Relaxed structures: ScVO4

In ScVO4, one Sc atom in 6 was replaced by Nb, Ta or W. All runs used one cell of 36 atoms, in which the atoms and the lattice relaxed.

ScVO4 (I41/amd), relaxed in vdW-DF3-opt1 (Quantum ESPRESSO):
{"group": "I4_1/amd", "origin": 2, "cell": {"a": 6.762, "c": 6.093}, "sites": [["O", "16h", 0, 0.0562, 0.6962], ["Sc", "4b", 0, 0.25, 0.375], ["V", "4a", 0, 0.25, 0.875]]}

ScVO4 (I41/amd), relaxed in r2SCANh (our DFT code):
{"group": "I4_1/amd", "origin": 2, "cell": {"a": 6.763, "c": 6.102}, "sites": [["O", "16h", 0, 0.0575, 0.1973], ["Sc", "4a", 0, 0.25, 0.875], ["V", "4b", 0, 0.25, 0.375]]}

Nb substituting for Sc in ScVO4 (I41/amd), 1 in 6, relaxed in r2SCAN (our DFT code):
{"group": "I-4m2", "cell": {"a": 6.754, "c": 18.375}, "sites": [["Nb", "2a", 0, 0, 0], ["O", "8i", 0, 0.1866, 0.1], ["O", "8i", 0, 0.1915, 0.7754], ["O", "8i", 0, 0.1946, 0.4411], ["O", "8i", 0, 0.3012, 0.9742], ["O", "8i", 0, 0.3066, 0.645], ["O", "8i", 0, 0.3087, 0.3104], ["Sc", "2d", 0, 0.5, 0.75], ["Sc", "4e", 0, 0, 0.3321], ["Sc", "4f", 0, 0.5, 0.0829], ["V", "2b", 0, 0, 0.5], ["V", "2c", 0, 0.5, 0.25], ["V", "4e", 0, 0, 0.1648], ["V", "4f", 0, 0.5, 0.5847]]}

Nb substituting for Sc in ScVO4 (I41/amd), 1 in 6, relaxed in PBEsol (our DFT code):
{"group": "I-4m2", "cell": {"a": 6.743, "c": 18.24}, "sites": [["Nb", "2d", 0, 0.5, 0.75], ["O", "8i", 0, 0.1918, 0.0608], ["O", "8i", 0, 0.1939, 0.3952], ["O", "8i", 0, 0.1998, 0.7243], ["O", "8i", 0, 0.3046, 0.1908], ["O", "8i", 0, 0.3079, 0.5251], ["O", "8i", 0, 0.3132, 0.8496], ["Sc", "2b", 0, 0, 0.5], ["Sc", "4e", 0, 0, 0.1667], ["Sc", "4f", 0, 0.5, 0.0823], ["V", "2a", 0, 0, 0], ["V", "2c", 0, 0.5, 0.25], ["V", "4e", 0, 0, 0.3347], ["V", "4f", 0, 0.5, 0.5852]]}

Nb substituting for Sc in ScVO4 (I41/amd), 1 in 6, relaxed in vdW-DF3-opt1 (Quantum ESPRESSO):
{"group": "I-4m2", "cell": {"a": 6.738, "c": 18.299}, "sites": [["Nb", "2a", 0, 0, 0], ["O", "8i", 0, 0.1874, 0.0999], ["O", "8i", 0, 0.1924, 0.775], ["O", "8i", 0, 0.1956, 0.4408], ["O", "8i", 0, 0.3003, 0.9744], ["O", "8i", 0, 0.3058, 0.6452], ["O", "8i", 0, 0.3079, 0.3107], ["Sc", "2d", 0, 0.5, 0.75], ["Sc", "4e", 0, 0, 0.3323], ["Sc", "4f", 0, 0.5, 0.0832], ["V", "2b", 0, 0, 0.5], ["V", "2c", 0, 0.5, 0.25], ["V", "4e", 0, 0, 0.1649], ["V", "4f", 0, 0.5, 0.5847]]}

Nb substituting for Sc in ScVO4 (I41/amd), 1 in 6, relaxed in HSE06 (our DFT code):
{"group": "I-4m2", "cell": {"a": 6.756, "c": 18.283}, "sites": [["Nb", "2a", 0, 0, 0], ["O", "8i", 0, 0.1858, 0.1], ["O", "8i", 0, 0.1904, 0.7763], ["O", "8i", 0, 0.1932, 0.4413], ["O", "8i", 0, 0.3046, 0.9737], ["O", "8i", 0, 0.3071, 0.6453], ["O", "8i", 0, 0.3095, 0.3098], ["Sc", "2d", 0, 0.5, 0.75], ["Sc", "4e", 0, 0, 0.332], ["Sc", "4f", 0, 0.5, 0.0816], ["V", "2b", 0, 0, 0.5], ["V", "2c", 0, 0.5, 0.25], ["V", "4e", 0, 0, 0.1642], ["V", "4f", 0, 0.5, 0.585]]}

Nb substituting for Sc in ScVO4 (I41/amd), 1 in 6, relaxed in r2SCANh (our DFT code):
{"group": "I-4m2", "cell": {"a": 6.743, "c": 18.311}, "sites": [["Nb", "2a", 0, 0, 0], ["O", "8i", 0, 0.1863, 0.0999], ["O", "8i", 0, 0.191, 0.7758], ["O", "8i", 0, 0.1939, 0.4411], ["O", "8i", 0, 0.3034, 0.974], ["O", "8i", 0, 0.3066, 0.6452], ["O", "8i", 0, 0.3091, 0.3101], ["Sc", "2d", 0, 0.5, 0.75], ["Sc", "4e", 0, 0, 0.332], ["Sc", "4f", 0, 0.5, 0.0819], ["V", "2b", 0, 0, 0.5], ["V", "2c", 0, 0.5, 0.25], ["V", "4e", 0, 0, 0.1645], ["V", "4f", 0, 0.5, 0.5849]]}

Ta substituting for Sc in ScVO4 (I41/amd), 1 in 6, spin-polarized, relaxed in r2SCAN (our DFT code):
{"group": "I-4m2", "cell": {"a": 6.732, "c": 18.495}, "sites": [["O", "8i", 0, 0.1816, 0.0956], ["O", "8i", 0, 0.195, 0.4415], ["O", "8i", 0, 0.196, 0.7734], ["O", "8i", 0, 0.2998, 0.9742], ["O", "8i", 0, 0.3059, 0.6419], ["O", "8i", 0, 0.3094, 0.3106], ["Sc", "2d", 0, 0.5, 0.75], ["Sc", "4e", 0, 0, 0.3317], ["Sc", "4f", 0, 0.5, 0.0848], ["Ta", "2a", 0, 0, 0], ["V", "2b", 0, 0, 0.5], ["V", "2c", 0, 0.5, 0.25], ["V", "4e", 0, 0, 0.1675], ["V", "4f", 0, 0.5, 0.5841]]}

Ta substituting for Sc in ScVO4 (I41/amd), 1 in 6, spin-polarized, relaxed in PBEsol (our DFT code) (doubtful):
{"group": "I-4m2", "cell": {"a": 6.723, "c": 18.331}, "sites": [["O", "8i", 0, 0.1837, 0.0981], ["O", "8i", 0, 0.1936, 0.7737], ["O", "8i", 0, 0.196, 0.4411], ["O", "8i", 0, 0.2977, 0.9745], ["O", "8i", 0, 0.3061, 0.6436], ["O", "8i", 0, 0.3086, 0.3111], ["Sc", "2d", 0, 0.5, 0.75], ["Sc", "4e", 0, 0, 0.3323], ["Sc", "4f", 0, 0.5, 0.0851], ["Ta", "2a", 0, 0, 0], ["V", "2b", 0, 0, 0.5], ["V", "2c", 0, 0.5, 0.25], ["V", "4e", 0, 0, 0.1664], ["V", "4f", 0, 0.5, 0.5841]]}

Ta substituting for Sc in ScVO4 (I41/amd), 1 in 6, spin-polarized, relaxed in HSE06 (our DFT code):
{"group": "I-4m2", "cell": {"a": 6.735, "c": 18.443}, "sites": [["O", "8i", 0, 0.1807, 0.0932], ["O", "8i", 0, 0.1936, 0.4417], ["O", "8i", 0, 0.1968, 0.7735], ["O", "8i", 0, 0.3031, 0.9733], ["O", "8i", 0, 0.3065, 0.6412], ["O", "8i", 0, 0.3103, 0.3101], ["Sc", "2d", 0, 0.5, 0.75], ["Sc", "4e", 0, 0, 0.331], ["Sc", "4f", 0, 0.5, 0.0836], ["Ta", "2a", 0, 0, 0], ["V", "2b", 0, 0, 0.5], ["V", "2c", 0, 0.5, 0.25], ["V", "4e", 0, 0, 0.1678], ["V", "4f", 0, 0.5, 0.5846]]}

Ta substituting for Sc in ScVO4 (I41/amd), 1 in 6, spin-polarized, relaxed in r2SCANh (our DFT code):
{"group": "I-4m2", "cell": {"a": 6.724, "c": 18.459}, "sites": [["O", "8i", 0, 0.181, 0.0934], ["O", "8i", 0, 0.1941, 0.4415], ["O", "8i", 0, 0.1971, 0.7732], ["O", "8i", 0, 0.3024, 0.9736], ["O", "8i", 0, 0.306, 0.6413], ["O", "8i", 0, 0.3099, 0.3103], ["Sc", "2d", 0, 0.5, 0.75], ["Sc", "4e", 0, 0, 0.3312], ["Sc", "4f", 0, 0.5, 0.0839], ["Ta", "2a", 0, 0, 0], ["V", "2b", 0, 0, 0.5], ["V", "2c", 0, 0.5, 0.25], ["V", "4e", 0, 0, 0.168], ["V", "4f", 0, 0.5, 0.5845]]}

W substituting for Sc in ScVO4 (I41/amd), 1 in 6, spin-polarized, relaxed in r2SCAN (our DFT code) (doubtful: the result may have an error that comes from the set-up or the analysis):
36
Lattice="-6.6084 0 0 0 -6.8354 0.2697 3.3042 -3.7824 9.4811" pbc="T T T"
V -3.309 -3.489 0.16
O -4.609 -6.972 0.722
O -2.01 -6.972 0.722
O -4.652 -3.402 1.26
O -1.966 -3.402 1.26
V -3.309 -6.902 1.84
W -0.005 -3.666 1.947
O -0.005 -5.723 2.125
O -0.005 -1.68 2.155
O -3.309 -5.495 2.724
O -3.309 -1.328 2.757
Sc -3.309 -3.421 3.161
V -0.005 -7.049 3.336
O -5.395 -3.685 3.547
O -1.224 -3.685 3.547
O -1.299 -6.921 4.46
O 1.289 -6.921 4.46
V -0.005 -3.593 4.94
Sc -3.309 -7.174 5.05
O -3.309 -2.445 5.094
O -3.309 -5.074 5.496
O -0.005 -8.948 5.97
O -0.005 -4.877 6.143
Sc -0.005 -6.928 6.377
V -3.309 -3.646 6.356
O -2.028 -7.207 6.954
O 2.018 -7.207 6.954
O -2.019 -3.485 7.471
O 2.008 -3.485 7.471
V -3.309 -7.041 8.069
Sc -0.005 -3.927 8.075
O -0.005 -6.021 8.44
O -0.005 -8.675 8.772
O -3.309 -5.545 8.755
O -3.309 -8.193 9.44
Sc -3.309 -10.358 9.598

W substituting for Sc in ScVO4 (I41/amd), 1 in 6, spin-polarized, relaxed in r2SCANh (our DFT code) (doubtful: the result may have an error that comes from the set-up or the analysis):
36
Lattice="-6.6014 0 0 0 -6.8229 0.2607 3.3007 -3.7645 9.4454" pbc="T T T"
V -3.306 -3.478 0.151
O -4.599 -6.954 0.709
O -2.012 -6.954 0.709
O -4.638 -3.387 1.241
O -1.974 -3.387 1.241
V -3.306 -6.882 1.823
W -0.005 -3.663 1.938
O -0.005 -5.725 2.127
O -0.005 -1.642 2.151
O -3.306 -5.481 2.7
O -3.306 -1.311 2.751
Sc -3.306 -3.406 3.14
V -0.005 -7.03 3.323
O -5.383 -3.663 3.535
O -1.228 -3.663 3.535
O -1.293 -6.906 4.435
O 1.283 -6.906 4.435
V -0.005 -3.574 4.916
Sc -3.306 -7.158 5.029
O -3.306 -2.436 5.082
O -3.306 -5.059 5.471
O -0.005 -8.926 5.944
O -0.005 -4.863 6.108
V -3.306 -3.64 6.33
Sc -0.005 -6.91 6.359
O -2.03 -7.187 6.926
O 2.02 -7.187 6.926
O -2.02 -3.483 7.438
O 2.01 -3.483 7.438
V -3.306 -7.028 8.039
Sc -0.005 -3.905 8.036
O -0.005 -5.996 8.402
O -0.005 -8.639 8.73
O -3.306 -5.542 8.726
O -3.306 -8.186 9.391
Sc -3.306 -10.343 9.559
